Crystal record: AgNi3AuSn (R3m)

AgNi3AuSn was modelled from AgCu4Sn (F-43m) by replacing Cu by Ni, then replacing 25% of the Ni by Au in an ordered pattern.

The DFT code relaxed the cell in r2SCAN, with the DFT code's soft PAW datasets, plane waves to 500 eV, Gaussian smearing of 0.1 eV. A copy was also relaxed with the hybrid HSE06, PBEsol and the machine-learned potential PET-OMat-S.

Computing times, on virtual CPUs of a shared AMD EPYC server
Method | k-points | One run
r2SCAN | 9×9×9 | 76 s on 1 CPU
PBEsol | 9×9×9 | 60 s on 1 CPU
r2SCAN+rVV10 | 9×9×9 | 43 s on 1 CPU
HSE06 | 7×7×7 | 62 s on 4 CPUs
PET-OMat-S | n/a | under 1 s on 1 CPU
PBEsol+DMFT (w2dynamics) | 10×10×10 | not given
One run is the wall time to compute the 6-atom cell from scratch, at fixed geometry with those k-points, plus any analysis of its bands, orbitals and charges, which differs between methods. DMFT's k-points and times are for primitive cells, which can have fewer atoms, and one run covers its bands and all the iterations of its loop.

A machine-learned potential finds that this structure, once disturbed, distorts and gains at least 23 meV per atom. The properties listed below are for a state with no moment on Ni. HSE06 tends to make a metal's bands too wide and its moments too large, so a GGA is often nearer to measurement. The density of states is a broadened average over interpolated bands, and can be 20% or more from the value at the Fermi level itself.

Property | Method and value
Formation energy (eV/atom) | r2SCAN gives 0.139, HSE06 gives 0.146, PBEsol gives 0.065, PET-OMat-S gives 0.058
Volume per atom (Å³) | r2SCAN gives 14.93, HSE06 gives 15.01, PBEsol gives 14.58, PET-OMat-S gives 15.32
Bulk modulus (GPa) | PET-OMat-S gives 110
Density of states within 0.4 eV of E_F (states/eV per atom) | r2SCAN gives 1.05, HSE06 gives 0.56, PBEsol gives 1.12

It has no band gap in r2SCAN, and the states at the Fermi level are mainly Ni d. It has none in HSE06 either. Dynamical mean-field theory (PBEsol+DMFT in w2dynamics; U = 8.5 eV and J = 0.93 eV on Ni d) describes the paramagnet at 600 K. Such results depend on U and J. The paramagnet is a Fermi liquid. It has a mass enhancement of 2.0 and no large unscreened d moment.

At 0 K, r2SCAN finds no imaginary vibration at the zone centre, though PBEsol finds a vibration that is very soft or unstable. In r2SCAN it is unstable against its elements.

The crystal is trigonal (R3m). Its primitive cell in extended XYZ format, in Å:
6
Lattice="0 3.4384 3.4384 3.6713 -0.2329 3.6713 3.4384 3.4384 0" pbc="T T T"
Au 4.569 2.307 4.569
Ni 4.429 4.162 2.715
Ni 2.715 2.448 2.715
Ni 2.715 4.162 4.429
Ag 3.452 6.863 3.452
Sn 5.111 5.204 5.111